Cubic Cs3KH4 from first principles

Cs3KH4 was modelled from KH (Fm-3m) by replacing 75% of the K by Cs in an ordered pattern.

How was it computed?
We optimised the atoms and lattice with plane-wave PBEsol in VASP, keeping the symmetry. For comparison we relaxed it with the machine-learned potential PET-OMAD-S and LDA (Quantum ESPRESSO).

Computing times, on virtual CPUs of a shared server
Method | k-points | One run
PBEsol (VASP) | 5×5×5 | not given
LDA (Quantum ESPRESSO) | 5×5×5 | 96 s on 1 CPU
PET-OMAD-S | n/a | under 1 s on 1 CPU
One run is the wall time to compute the 8-atom cell from scratch, at fixed geometry with those k-points, plus any analysis of its bands, orbitals and charges, which differs between methods.

Where are the atoms?
The crystal is cubic, Pm-3m (No. 221), with a = 6.149 Å. Its sites are H 3c (0, 1/2, 1/2), 1a (0, 0, 0); Cs 3d (0, 0, 1/2); K 1b (1/2, 1/2, 1/2). Cs has 6 H at 3.07 Å; K has 6 H at 3.07 Å.

What is known of its stability?
At 0 K, PBEsol finds it unstable, with imaginary vibration at the zone centre (down to 70i cm⁻¹).

What does the calculation predict?
Property | Method and value
Band gap (eV) | PBEsol gives 1.34, LDA gives 0.96
Formation energy (eV/atom) | PBEsol gives −0.180, PET-OMAD-S gives −0.185, LDA gives −0.283
Volume per atom (Å³) | PBEsol gives 29.06, PET-OMAD-S gives 28.76, LDA gives 26.76
Bulk modulus (GPa) | PBEsol gives 11, PET-OMAD-S gives 13, LDA gives 13
Harmonic-mean electron mass (m_e) | PBEsol gives 0.508, LDA gives 0.485
Harmonic-mean hole mass (m_e) | PBEsol gives 0.56, LDA gives 0.49
Mean electronic permittivity | PBEsol gives 3.20
Shear modulus (GPa) | PBEsol gives 8, PET-OMAD-S gives 8, LDA gives 9
Debye temperature from elasticity (K) | PBEsol gives 170, PET-OMAD-S gives 169, LDA gives 174

In PBEsol the gap is direct in this ordered cell; the valence edge is mainly H s and Cs p; the conduction edge is mainly Cs d.